Crystal record: LiMgBO3 (C2/c)

LiMgBO3 was modelled from NaMgBO3 (C2/c) by replacing Na by Li.

We optimised the atoms and lattice with plane-wave PBEsol in VASP, keeping the symmetry. We then ran the hybrid PBE0@PBE (GPAW) on the result. For comparison we relaxed it with the machine-learned potential MACE-MPA-0 and r2SCAN+rVV10 (VASP).

Computing times, on virtual CPUs of a shared Intel Xeon server
Method | k-points | One run
PBEsol (VASP) | 6×6×5 | not given
r2SCAN+rVV10 (VASP) | 6×6×5 | not given
PBE0@PBE (GPAW) | 3×3×3 | 3.2 min on 2 CPUs
MACE-MPA-0 | n/a | under 1 s on 1 CPU
One run is the wall time to compute the 12-atom cell from scratch, at fixed geometry with those k-points, plus any analysis of its bands, orbitals and charges, which differs between methods.

A machine-learned potential finds that this structure, once disturbed, distorts and gains at least 45 meV per atom.

The crystal is monoclinic, C2/c (No. 15), with a = 4.683 Å, b = 9.062 Å, c = 5.376 Å, β = 108.8°. Its sites are B 4e (0, 0.682, 1/4); O 8f (0.292, 0.111, 0.338), 4e (0, 0.164, 3/4); Li 4e (0, 0.295, 1/4); Mg 4a (0, 0, 0). Mg has 6 O at 2.00 to 2.14 Å.

Property | PBEsol | PBE0@PBE | MACE-MPA-0 | r2SCAN+rVV10
Band gap (eV) | 4.61 | 7.31 | n/a | 5.54
Formation energy (eV/atom) | −2.505 | n/a | −2.559 | −2.697
Volume per atom (Å³) | 9.00 | n/a | 9.48 | 8.85
Harmonic-mean electron mass (m_e) | 0.527 | n/a | n/a | 0.530
Long-wavelength refractive index | 1.70 | n/a | n/a | n/a
Highest TO phonon at Γ (cm⁻¹) | 1288 | n/a | 1242 | n/a

In PBEsol the gap is direct; the valence edge is mainly O p; the conduction edge is mainly O s and Mg s.

At 0 K, PBEsol finds it unstable, with imaginary vibration at the zone centre (down to 99i cm⁻¹).